Computed properties of Ti4PbSb (P-6m2)

This crystal was modelled from Ti2Sn (P63/mmc) by making a 1 + 1 superlattice of Sn and Sb (0001) planes, then replacing Sn by Pb.

Structure relaxed by r2SCAN in the program VASP. Also run on that structure: LDA+SOC (VASP) and RPA@r2SCAN (VASP). Relaxed separately: PBEsol (GPAW).

Computing times, on virtual CPUs of a shared AMD EPYC server
Method | k-points | One run
r2SCAN (VASP) | 9×9×7 | not given
r2SCAN (GPAW) | 9×9×7 | 2.6 min on 4 CPUs
PBEsol (GPAW) | 9×9×7 | 2.2 min on 2 CPUs
LDA+SOC (VASP) | 9×9×7 | not given
MS2 (VASP) | 9×9×7 | not given
mBEEF (VASP) | 9×9×7 | not given
RPA@r2SCAN (VASP) | n/a | not given
PBEsol+DMFT (w2dynamics) | 12×12×10 | not given
One run is the wall time to compute the 6-atom cell from scratch, at fixed geometry with those k-points, plus any analysis of its bands, orbitals and charges, which differs between methods. The RPA's time for a cell covers about twenty starts of its program, on the primitive cell and several k-meshes, which count as one run. DMFT's k-points and times are for primitive cells, which can have fewer atoms, and one run covers its bands and all the iterations of its loop.

The RPA's numerical error is about 5 meV per atom in a crystal with a clear gap and 15 in one without, or at times three times that, so it doesn't resolve smaller differences. The density of states is a broadened average over interpolated bands, and can be 20% or more from the value at the Fermi level itself.

The crystal is hexagonal (P-6m2). Its primitive cell in extended XYZ format, in Å:
6
Lattice="4.785 0 0 -2.3925 4.1439 0 0 0 5.6177" pbc="T T T"
Ti 0 0 5.603
Ti 0 0 2.823
Ti 2.393 1.381 1.404
Ti 0 2.763 4.213
Sb 2.393 1.381 4.213
Pb 0 2.763 1.404

Method | Formation energy (eV/atom) | Volume per atom (Å³) | Density of states at E_F (states/eV per atom)
r2SCAN | −0.264 | 18.57 | 1.10
PBEsol | −0.276 | 17.98 | 1.15
LDA+SOC | n/a | n/a | 1.20
RPA@r2SCAN | −0.255 | n/a | n/a

It has no band gap in r2SCAN, and the states at the Fermi level are mainly Ti d. The hybrid HSE06 in the program VASP has no result, as it failed a test of convergence. Dynamical mean-field theory (PBEsol+DMFT in w2dynamics; U = 3.7 eV and J = 0.57 eV on Ti d; a static U of 2 eV on Sb p) describes the paramagnet at 600 K. Such results depend on U and J, and some true Mott insulators stay metals. The paramagnet is a Fermi liquid. It has a mass enhancement of 1.3 and no large unscreened d moment.

At 0 K, the machine-learned potential SevenNet-l3i5 finds it unstable against strain.